Ti8Si2C3N (Cm)

Ti8Si2C3N was built from Ti4SiN2 (Cmcm) by replacing 75% of the N by C in an ordered pattern.

r2SCAN: meta-GGA DFT (our DFT code), gave the structure
HSE06: hybrid DFT (our DFT code), relaxed for itself
PBEsol: plane-wave DFT (VASP), relaxed for itself

Computing times, on virtual CPUs of a shared AMD EPYC server
Method | k-points | One run
r2SCAN (our DFT code) | 11×11×3 | 3 min on 1 CPU
r2SCAN (VASP) | 11×11×3 | not given
PBEsol (VASP) | 11×11×3 | not given
r2SCAN (our DFT code, second run) | 11×11×3 | 2.2 min on 1 CPU
HSE06 (our DFT code) | 10×10×3 | 1.7 min on 8 CPUs
HSEsol (our DFT code) | 10×10×3 | 86 s on 8 CPUs
PBEsol+DMFT (w2dynamics) | 12×12×4 | not given
One run is the wall time to compute the 14-atom cell from scratch, at fixed geometry with those k-points, plus any analysis of its bands, orbitals and charges, which differs between methods. DMFT's k-points and times are for primitive cells, which can have fewer atoms, and one run covers its bands and all the iterations of its loop.

The formation energy's elemental references include diamond-cubic C. HSE06 tends to make a metal's bands too wide and its moments too large, so a GGA is often nearer to measurement. The density of states is a broadened average over interpolated bands, and can be 20% or more from the value at the Fermi level itself.

Property | Method and value
Formation energy (eV/atom) | r2SCAN gives −1.058, HSE06 gives −1.054, PBEsol gives −1.022
Volume per atom (Å³) | r2SCAN gives 12.53, HSE06 gives 12.34, PBEsol gives 12.27
Density of states within 0.4 eV of E_F (states/eV per atom) | r2SCAN gives 0.44, HSE06 gives 0.32, PBEsol gives 0.47

It has no band gap in r2SCAN, and the states at the Fermi level are mainly Ti d. It has none in HSE06 or HSEsol either. Dynamical mean-field theory (PBEsol+DMFT in w2dynamics; U = 4.6 eV and J = 0.57 eV on Ti d; a static U of 6 eV on N p) describes the paramagnet at 600 K. Such results depend on U and J, and some true Mott insulators stay metals. The paramagnet is a Fermi liquid. It has a mass enhancement of 1.2 and no large unscreened d moment.

At 0 K, the machine-learned potential PET-OMAD-S finds no imaginary vibration in a supercell of 56 atoms. Its r2SCAN energy of mixing from Ti4SiN2 and Ti4SiC2 in the Cmcm structure is −7 meV/atom.

The crystal is monoclinic (Cm). Its primitive cell in fractional coordinates:
a, b, c = 5.398, 5.398, 10.838 Å; α, β, γ = 89.92°, 90.08°, 146.25°
C 0.6345 0.3655 0.0592
C 0.3653 0.6347 0.5624
C 0.6351 0.3649 0.4396
N 0.3637 0.6363 0.9384
Si 0.89 0.11 0.2493
Si 0.1083 0.8917 0.7509
Ti 0.0005 0.9995 0.9983
Ti 0.0005 0.9995 0.5011
Ti 0.5813 0.4187 0.2488
Ti 0.419 0.581 0.7527
Ti 0.7374 0.2626 0.6078
Ti 0.2632 0.7368 0.3942
Ti 0.2633 0.7367 0.1038
Ti 0.7379 0.2621 0.8936